Relaxed structures: In2BiTe

Films of In2BiTe with (001) faces were cut to different thicknesses. Each has the bulk's composition, and bare surfaces. Indices refer to the conventional cell of the ordered crystal (Cmcm). The in-plane lattice was held at the bulk's, and all atoms relaxed.

In2BiTe (Cmcm), relaxed in r2SCAN+D4:
{"group": "Cmcm", "cell": {"a": 4.634, "b": 18.254, "c": 6.194}, "sites": [["Bi", "4c", 0, 0.1896, 0.25], ["In", "4c", 0, 0.1827, 0.75], ["In", "4c", 0, 0.4128, 0.75], ["Te", "4c", 0, 0.4282, 0.25]]}

The (001) surface of In2BiTe (Cmcm), 6.1 Å film, relaxed in r2SCAN:
8
Lattice="4.6739 0 0 -2.337 9.146 0 0 0 16.0694" pbc="T T F"
Bi -1.168 7.785 6.008
Te 1.168 3.145 6.305
In 1.168 6.099 6.842
In 3.505 1.154 6.992
In -1.168 7.992 9.078
In 1.168 3.047 9.227
Te 1.168 6.001 9.764
Bi 3.505 1.361 10.062

The (001) surface of In2BiTe (Cmcm), 6.1 Å film, relaxed in PBEsol:
8
Lattice="4.6618 0 0 -2.3309 9.0133 0 0 0 16.0694" pbc="T T F"
Bi -1.165 7.857 6.033
Te 1.165 3.017 6.347
In 1.165 6.016 6.812
In 3.496 1.019 7.013
In -1.165 7.995 9.057
In 1.165 2.997 9.258
Te 1.165 5.997 9.722
Bi 3.496 1.156 10.036

The (001) surface of In2BiTe (Cmcm), 6.1 Å film, relaxed in r2SCAN+D4:
8
Lattice="4.634 0 0 -2.317 9.1263 0 0 0 16.0694" pbc="T T F"
Bi -1.159 7.871 6.029
Te 1.159 3.118 6.319
In 1.159 6.086 6.827
In 3.476 1.09 6.985
In -1.159 8.036 9.085
In 1.159 3.04 9.242
Te 1.159 6.009 9.751
Bi 3.476 1.255 10.04

The (001) surface of In2BiTe (Cmcm), 9.2 Å film, relaxed in r2SCAN:
12
Lattice="4.6739 0 0 -2.337 9.146 0 0 0 19.1388" pbc="T T F"
Te 1.168 3.305 6.24
In 3.505 1.412 6.54
Bi -1.168 8.045 6.525
In 1.168 6.172 6.61
Bi 3.505 1.066 9.569
In 1.168 2.909 9.569
Te 1.168 5.783 9.569
In -1.168 7.877 9.569
In 1.168 6.172 12.529
In 3.505 1.412 12.599
Bi -1.168 8.045 12.613
Te 1.168 3.305 12.899

The (001) surface of In2BiTe (Cmcm), 9.2 Å film, relaxed in PBEsol:
12
Lattice="4.6618 0 0 -2.3309 9.0133 0 0 0 19.1388" pbc="T T F"
Te 1.165 3.222 6.317
Bi -1.165 7.998 6.54
In 3.496 1.34 6.566
In 1.165 6.101 6.619
Bi 3.496 1.007 9.569
In 1.165 2.855 9.569
Te 1.165 5.737 9.569
In -1.165 7.774 9.569
In 1.165 6.101 12.52
In 3.496 1.34 12.572
Bi -1.165 7.998 12.599
Te 1.165 3.222 12.822

The (001) surface of In2BiTe (Cmcm), 9.2 Å film, relaxed in r2SCAN+D4:
12
Lattice="4.634 0 0 -2.317 9.1263 0 0 0 19.1388" pbc="T T F"
Te 1.159 3.282 6.259
In 3.476 1.371 6.544
Bi -1.159 8.038 6.511
In 1.159 6.151 6.609
Bi 3.476 1.079 9.569
In 1.159 2.929 9.569
Te 1.159 5.798 9.569
In -1.159 7.895 9.569
In 1.159 6.151 12.53
In 3.476 1.371 12.595
Bi -1.159 8.038 12.628
Te 1.159 3.282 12.879

The (001) surface of In2BiTe (Cmcm), 12.3 Å film, relaxed in r2SCAN:
16
Lattice="4.6739 0 0 -2.337 9.146 0 0 0 22.2082" pbc="T T F"
Te 1.168 3.048 6.033
In 3.505 1.035 6.55
Bi -1.168 7.662 6.537
In 1.168 5.864 6.684
In 1.168 2.52 8.933
Te 1.168 5.347 9.521
In -1.168 7.228 9.517
Bi 3.505 0.931 9.843
Bi -1.168 8.215 12.365
In 3.505 1.918 12.691
Te 1.168 3.799 12.687
In 1.168 6.626 13.275
In 1.168 3.282 15.524
Bi 3.505 1.484 15.671
In -1.168 8.111 15.658
Te 1.168 6.098 16.175

The (001) surface of In2BiTe (Cmcm), 12.3 Å film, relaxed in PBEsol:
16
Lattice="4.6618 0 0 -2.3309 9.0133 0 0 0 22.2082" pbc="T T F"
Te 1.165 2.958 6.267
Bi -1.165 7.736 6.393
In 1.165 5.854 6.72
In 3.496 0.999 6.774
In 1.165 2.664 9.234
In -1.165 7.465 9.359
Te 1.165 5.561 9.601
Bi 3.496 0.918 9.892
Bi -1.165 8.095 12.316
Te 1.165 3.453 12.607
In 3.496 1.549 12.849
In 1.165 6.349 12.974
In -1.165 8.014 15.435
In 1.165 3.16 15.488
Bi 3.496 1.277 15.815
Te 1.165 6.055 15.941

The (001) surface of In2BiTe (Cmcm), 12.3 Å film, relaxed in r2SCAN+D4:
16
Lattice="4.634 0 0 -2.317 9.1263 0 0 0 22.2082" pbc="T T F"
Te 1.159 3.043 6.07
Bi -1.159 7.683 6.509
In 3.476 1.024 6.595
In 1.159 5.863 6.698
In 1.159 2.558 8.976
Te 1.159 5.385 9.541
In -1.159 7.289 9.492
Bi 3.476 0.93 9.842
Bi -1.159 8.196 12.366
In 3.476 1.837 12.716
Te 1.159 3.742 12.667
In 1.159 6.569 13.232
In 1.159 3.263 15.51
In -1.159 8.102 15.613
Bi 3.476 1.443 15.699
Te 1.159 6.083 16.138

The (001) surface of In2BiTe (Cmcm), 15.3 Å film, relaxed in r2SCAN:
20
Lattice="4.6739 0 0 -2.337 9.146 0 0 0 25.2776" pbc="T T F"
Te 1.168 3.263 6.258
Bi -1.168 7.935 6.262
In 3.505 1.266 6.567
In 1.168 6.144 6.635
In 1.168 2.939 9.333
In -1.168 7.924 9.336
Te 1.168 5.856 9.566
Bi 3.505 1.057 9.704
In 3.505 1.552 12.639
Te 1.168 3.38 12.639
In 1.168 6.289 12.639
Bi -1.168 8.096 12.639
Bi 3.505 1.057 15.574
Te 1.168 5.856 15.712
In 1.168 2.939 15.945
In -1.168 7.924 15.941
In 1.168 6.144 18.642
In 3.505 1.266 18.711
Te 1.168 3.263 19.02
Bi -1.168 7.935 19.016

The (001) surface of In2BiTe (Cmcm), 15.3 Å film, relaxed in PBEsol:
20
Lattice="4.6618 0 0 -2.3309 9.0133 0 0 0 25.2776" pbc="T T F"
Te 1.165 3.186 6.339
Bi -1.165 7.903 6.348
In 3.496 1.229 6.666
In 1.165 6.073 6.692
In 1.165 2.855 9.4
In -1.165 7.784 9.392
Te 1.165 5.772 9.612
Bi 3.496 0.965 9.751
In 3.496 1.543 12.639
Te 1.165 3.348 12.639
In 1.165 6.253 12.639
Bi -1.165 8.071 12.639
Bi 3.496 0.965 15.527
Te 1.165 5.772 15.666
In 1.165 2.855 15.877
In -1.165 7.784 15.886
In 3.496 1.229 18.611
In 1.165 6.073 18.585
Te 1.165 3.186 18.939
Bi -1.165 7.903 18.93

The (001) surface of In2BiTe (Cmcm), 15.3 Å film, relaxed in r2SCAN+D4:
20
Lattice="4.634 0 0 -2.317 9.1263 0 0 0 25.2776" pbc="T T F"
Te 1.159 3.249 6.278
Bi -1.159 7.934 6.277
In 3.476 1.246 6.59
In 1.159 6.126 6.652
In 1.159 2.941 9.353
In -1.159 7.916 9.351
Te 1.159 5.847 9.58
Bi 3.476 1.055 9.709
In 3.476 1.525 12.639
Te 1.159 3.371 12.639
In 1.159 6.272 12.639
Bi -1.159 8.092 12.639
Bi 3.476 1.055 15.568
Te 1.159 5.847 15.698
In 1.159 2.941 15.925
In -1.159 7.916 15.926
In 1.159 6.126 18.625
In 3.476 1.246 18.687
Te 1.159 3.249 18.999
Bi -1.159 7.934 19
